Computed properties of In5GaP2Bi4 (C2)

In5GaP2Bi4 was modelled from In5GaAs2Sb4 (C2; itself made from InSb by substitution) by replacing Sb by Bi, then replacing As by P.

r2SCAN: meta-GGA DFT (our DFT code), gave the structure
PBEsol: plane-wave DFT (our DFT code), relaxed for itself
PET-OMat-S: machine-learned potential, relaxed for itself

Computing times, on virtual CPUs of a shared AMD EPYC server
Method | k-points | One run
r2SCAN (our DFT code) | 5×5×4 | 2.7 min on 1 CPU
PBEsol (our DFT code) | 5×5×4 | 98 s on 1 CPU
r2SCAN+SOC (our DFT code) | 5×5×4 | 2.5 min on 4 CPUs
HSE06 (our DFT code) | 5×5×4 | 99 s on 8 CPUs
PET-OMat-S | n/a | under 1 s on 1 CPU
One run is the wall time to compute the 12-atom cell from scratch, at fixed geometry with those k-points, plus any analysis of its bands, orbitals and charges, which differs between methods.

The formation energy's elemental references include orthorhombic P. The density of states is a broadened average over interpolated bands, and can be 20% or more from the value at the Fermi level itself.

The crystal is monoclinic (C2). Its primitive cell in fractional coordinates:
a, b, c = 7.847, 7.847, 8.988 Å; α, β, γ = 106.61°, 106.61°, 48.03°
Ga 0.7063 0.2937 0
P 0.9008 0.1003 0.7628
P 0.8997 0.0992 0.2372
In 0.2964 0.0007 0.8312
In 0.696 0.304 0.5
In 0.9993 0.7036 0.1688
In 0.2954 0.002 0.3169
In 0.998 0.7046 0.6831
Bi 0.5998 0.7194 0.079
Bi 0.2476 0.4198 0.4166
Bi 0.5802 0.7524 0.5834
Bi 0.2806 0.4002 0.921

At 0 K, r2SCAN finds no imaginary vibration at the zone centre.

Property | Method and value
Formation energy (eV/atom) | r2SCAN gives −0.120, PBEsol gives 0.008, PET-OMat-S gives −0.017
Volume per atom (Å³) | r2SCAN gives 32.57, PBEsol gives 32.07, PET-OMat-S gives 33.90
Bulk modulus (GPa) | PBEsol gives 44, PET-OMat-S gives 37
Density of states within 0.4 eV of E_F (states/eV per atom) | r2SCAN gives 0.07, PBEsol gives 0.12
Shear modulus (GPa) | PBEsol gives 18, PET-OMat-S gives 18

It has no band gap in r2SCAN. VdW-DF2 in the program VASP disagrees on the volume per atom, giving 37.26 Å³. SOGGA11 in the program VASP has no result, as its relaxation didn't settle in 14 steps.